Relaxed structures: CuAsS

In CuAsS, every Cu atom was replaced by Ag or Au. Each began in the structure of CuAsS, and the atoms and the lattice relaxed within its symmetry.

CuAsS (Pnma), relaxed in HSE06:
{"group": "Pnma", "cell": {"a": 11.398, "b": 3.778, "c": 5.474}, "sites": [["As", "4c", 0.0128, 0.25, 0.3518], ["Cu", "4c", 0.174, 0.25, 0.0624], ["S", "4c", 0.1658, 0.75, 0.8194]]}

AgAsS (Pnma), relaxed in HSE06:
{"group": "Pnma", "cell": {"a": 12.109, "b": 3.864, "c": 6.073}, "sites": [["Ag", "4c", 0.1647, 0.25, 0.0636], ["As", "4c", 0.0096, 0.25, 0.3665], ["S", "4c", 0.1564, 0.75, 0.7858]]}

AuAsS (Pnma), relaxed in r2SCAN:
{"group": "Pnma", "cell": {"a": 12.067, "b": 3.868, "c": 5.854}, "sites": [["As", "4c", 0.0059, 0.25, 0.3592], ["Au", "4c", 0.1544, 0.25, 0.0792], ["S", "4c", 0.1648, 0.75, 0.7937]]}

AuAsS (Pnma), relaxed in HSE06:
{"group": "Pnma", "cell": {"a": 12.06, "b": 3.858, "c": 5.876}, "sites": [["As", "4c", 0.0058, 0.25, 0.3607], ["Au", "4c", 0.1549, 0.25, 0.0773], ["S", "4c", 0.1633, 0.75, 0.7915]]}

AuAsS (Pnma), held on the lattice of CuAsS, relaxed in r2SCAN:
{"group": "Pnma", "cell": {"a": 11.341, "b": 3.771, "c": 5.408}, "sites": [["As", "4c", 0.0101, 0.25, 0.3628], ["Au", "4c", 0.1498, 0.25, 0.0448], ["S", "4c", 0.1701, 0.75, 0.7759]]}

AuAsS (Pnma), held on the lattice of CuAsS, relaxed in PBEsol:
{"group": "Pnma", "cell": {"a": 11.253, "b": 3.754, "c": 5.357}, "sites": [["As", "4c", 0.0184, 0.25, 0.3668], ["Au", "4c", 0.1599, 0.25, 0.0428], ["S", "4c", 0.164, 0.75, 0.7822]]}

AuAsS (Pnma), held on the lattice of CuAsS, relaxed in HSE06:
{"group": "Pnma", "cell": {"a": 11.398, "b": 3.779, "c": 5.473}, "sites": [["As", "4c", 0.0082, 0.25, 0.3618], ["Au", "4c", 0.1502, 0.25, 0.049], ["S", "4c", 0.1697, 0.75, 0.7792]]}
